Relaxed structures: MgCO3

One point defect at a time was put into MgCO3: C vacancy; O vacancy; C interstitial. The perfect cell has 30 atoms. Its lattice was held, and the atoms relaxed.

A neutral C vacancy in MgCO3 (R-3c), 30-atom cell, spin-polarized, relaxed in PBEsol (VASP):
29
Lattice="0 -2.6838 4.9614 0 5.3676 4.9614 -6.9727 4.0257 0" pbc="T T T"
C -2.363 1.342 1.24
O -1.07 1.342 1.24
O -3.001 2.464 1.245
O -5.284 4.253 1.232
Mg -0.008 2.644 2.453
Mg -4.682 2.711 2.472
O -1.236 0 3.721
O -3.999 1.121 3.723
O -1.675 2.905 3.719
O -6.351 2.959 3.733
O -3.616 4.026 3.721
C -2.322 4.026 3.721
O -6.351 5.093 3.709
Mg -0.008 -2.644 4.989
Mg -2.284 1.327 4.976
Mg -4.682 5.34 4.97
O -0.631 1.565 6.212
C -4.631 2.684 6.202
O -3.339 2.684 6.202
O -5.284 3.798 6.211
O -0.631 3.803 6.192
O -3.001 5.587 6.197
C -6.959 6.709 6.202
O -5.667 6.709 6.202
Mg -2.284 4.041 7.427
O -1.675 2.463 8.684
O -3.999 4.247 8.68
O -5.941 5.368 8.682
C -4.647 5.368 8.682

A neutral O vacancy in MgCO3 (R-3c), 30-atom cell, relaxed in PBEsol (VASP):
29
Lattice="0 -2.6838 4.9614 0 5.3676 4.9614 -6.9727 4.0257 0" pbc="T T T"
C -2.33 1.343 1.247
O -2.976 2.463 1.241
O -5.311 4.257 1.242
O -1.035 1.356 1.254
Mg -4.649 2.694 2.484
C -0.021 0.045 3.718
O -1.317 0.052 3.725
O -4.012 1.126 3.73
O -6.35 2.95 3.722
O -3.535 3.941 3.705
C -2.227 3.875 3.712
O -6.347 5.193 3.706
Mg -4.607 5.339 4.934
Mg -0.015 -2.673 4.962
Mg -2.358 1.387 4.985
O -0.647 1.573 6.145
C -4.666 2.694 6.212
O -3.373 2.689 6.234
O -5.307 3.815 6.194
O -0.642 3.804 6.211
O -2.965 5.588 6.215
C -6.963 6.715 6.185
O -5.673 6.707 6.196
Mg -0.043 0.051 7.422
Mg -2.316 3.993 7.472
O -1.646 2.367 8.701
O -4.007 4.252 8.684
O -5.949 5.375 8.677
C -4.654 5.369 8.684

A neutral C interstitial in MgCO3 (R-3c), 30-atom cell, relaxed in PBEsol (VASP):
31
Lattice="0 -2.6838 4.9614 0 5.3676 4.9614 -6.9727 4.0257 0" pbc="T T T"
O -1.021 1.373 1.243
C -2.316 1.398 1.288
O -2.956 2.512 1.328
C -5.007 4.306 1.786
Mg -0.031 2.701 2.484
Mg -4.657 2.533 2.766
O -6.324 5.162 3.734
C -0.038 0.035 3.764
O -1.332 0.098 3.78
O -3.949 1.038 3.817
O -6.446 2.916 3.762
O -1.667 2.921 3.757
C -2.368 4.01 3.784
O -3.623 3.967 3.964
Mg -0.242 5.319 4.819
Mg -4.648 5.426 5.017
Mg -2.311 1.39 5.056
O -5.588 1.404 5.663
O -0.62 1.58 6.208
O -3.218 2.904 6.25
O -0.67 3.814 6.216
C -6.965 6.74 6.224
O -5.678 6.754 6.246
O -5.216 3.974 6.323
O -2.961 5.645 6.255
C -4.468 2.966 6.505
Mg -2.242 4.146 7.513
O -1.764 2.469 8.604
O -5.913 5.337 8.588
O -3.982 4.194 8.738
C -4.636 5.311 8.713
